Relaxed structures: HfO2

One point defect at a time was put into HfO2: O vacancy (3-fold site); O interstitial. The perfect cell has 24 atoms. Its lattice was held, and the atoms relaxed.

A neutral O vacancy (3-fold site) in HfO2 (P21/c), 24-atom cell, relaxed in r2SCAN:
23
Lattice="4.2388 0 5.2268 -5.1141 5.1816 -0.0041 -5.1141 -5.1816 -0.0041" pbc="T T T"
O -7.431 1.335 0.115
O -2.281 1.319 0.126
O -5.569 -0.91 0.785
O -0.485 -0.863 0.814
Hf -9.019 0.246 1.102
Hf -3.875 0.222 1.085
Hf -1.673 -2.369 1.519
Hf -1.651 2.8 1.519
O -5.086 1.693 1.816
O -3.226 -1.244 2.486
O -3.229 3.924 2.489
O -2.808 -3.928 2.71
O -2.754 1.266 2.728
O -0.924 -1.722 3.407
O -0.912 3.456 3.392
Hf -4.331 -2.804 3.694
Hf -4.324 2.376 3.7
Hf -2.104 -0.222 4.129
Hf 3.003 -0.22 4.132
O -0.378 0.878 4.413
O -5.526 0.9 4.454
O -3.665 -1.324 5.092
O 1.451 -1.329 5.099

A neutral O interstitial in HfO2 (P21/c), 24-atom cell, relaxed in r2SCAN:
25
Lattice="4.2388 0 5.2268 -5.1141 5.1816 -0.0041 -5.1141 -5.1816 -0.0041" pbc="T T T"
O -2.273 1.293 0.149
O -7.413 1.338 0.15
O -0.472 -0.953 0.752
O -5.613 -0.801 0.924
Hf -9.004 0.135 1.113
Hf -3.872 0.239 1.162
Hf -1.692 -2.387 1.57
Hf -1.623 2.782 1.551
O -5.05 -3.517 1.825
O -5.084 1.746 1.911
O -3.185 3.857 2.535
O -3.2 -1.272 2.561
O -2.777 -4.007 2.728
O -2.754 1.241 2.783
O -0.631 -1.203 3.143
O -0.891 3.401 3.433
Hf -4.285 -2.841 3.741
Hf -4.308 2.348 3.762
O -1.278 -2.248 3.964
Hf 3.047 -0.273 4.142
Hf -2.13 -0.173 4.257
O -5.386 0.702 4.408
O -0.417 0.958 4.564
O -3.664 -1.365 5.175
O 1.406 -1.346 5.164

A neutral O interstitial in HfO2 (P21/c), 24-atom cell, relaxed in PBE:
25
Lattice="4.2683 0 5.2723 -5.1613 5.2117 0.0052 -5.1613 -5.2117 0.0052" pbc="T T T"
O -7.485 1.341 0.175
O -2.302 1.3 0.165
O -0.463 -0.982 0.746
O -5.644 -0.833 0.916
Hf -9.094 0.139 1.143
Hf -3.911 0.246 1.18
Hf -1.705 -2.399 1.599
Hf -1.638 2.805 1.572
O -5.119 -3.56 1.875
O -5.143 1.738 1.955
O -3.234 -1.281 2.584
O -3.212 3.875 2.561
O -2.819 -4.032 2.772
O -2.792 1.249 2.827
O -0.636 -1.18 3.166
O -0.889 3.447 3.45
Hf -4.337 -2.862 3.788
Hf -4.351 2.357 3.811
O -1.286 -2.259 3.962
Hf 3.066 -0.282 4.184
Hf -2.158 -0.176 4.305
O -5.465 0.73 4.49
O -0.441 0.983 4.626
O -3.701 -1.369 5.227
O 1.419 -1.354 5.208
